Ba3Sr3Zn2CdIn3 (Imm2)

Ba3Sr3Zn2CdIn3 was built from BaSrZnSn (F-43m) by replacing 33.3% of the Zn by Cd in an ordered pattern, then replacing Sn by In.

How was it computed?
r2SCAN: meta-GGA DFT, gave the structure
HSE06: hybrid DFT, relaxed for itself
PBEsol: plane-wave DFT, relaxed for itself
PET-OMAD-S: machine-learned potential, relaxed for itself

Computing times, on virtual CPUs of a shared AMD EPYC server
Method | k-points | One run
r2SCAN | 6×6×6 | 2.5 min on 2 CPUs
PBEsol | 6×6×6 | 2.3 min on 1 CPU
r2SCAN+D3(BJ) | 6×6×6 | 79 s on 2 CPUs
HSE06 | 6×6×6 | 2.5 min on 16 CPUs
PET-OMAD-S | n/a | under 1 s on 1 CPU
One run is the wall time to compute the 12-atom cell from scratch, at fixed geometry with those k-points, plus any analysis of its bands, orbitals and charges, which differs between methods.

HSE06 tends to make a metal's bands too wide and its moments too large, so a GGA is often nearer to measurement. The density of states is a broadened average over interpolated bands, and can be 20% or more from the value at the Fermi level itself.

Where are the atoms?
data_Ba3Sr3Zn2CdIn3
_symmetry_space_group_name_H-M 'Imm2'
_symmetry_Int_Tables_number 44
_cell_length_a 5.819
_cell_length_b 17.419
_cell_length_c 8.244
_cell_angle_alpha 90
_cell_angle_beta 90
_cell_angle_gamma 90
loop_
_atom_site_label
_atom_site_fract_x
_atom_site_fract_y
_atom_site_fract_z
Cd1 0 0.5 0.2479
Zn1 0 0.1661 0.2499
Sr1 0 0.3317 0.5026
Sr2 0 0 0.4947
In1 0 0.1638 0.7497
In2 0.5 0 0.2524
Ba1 0 0 0.0063
Ba2 0 0.3307 0.9972

What does the calculation predict?
Property | r2SCAN | HSE06 | PBEsol | PET-OMAD-S
Formation energy (eV/atom) | −0.376 | −0.329 | −0.315 | −0.304
Volume per atom (Å³) | 34.82 | 35.47 | 32.90 | 33.03
Bulk modulus (GPa) | n/a | n/a | n/a | 26
Density of states within 0.4 eV of E_F (states/eV per atom) | 0.70 | 0.65 | 0.71 | n/a

It has no band gap in r2SCAN. It has none in HSE06 either.

What is known of its stability?
At 0 K, PET-OMAD-S finds no imaginary vibration in a supercell of 48 atoms.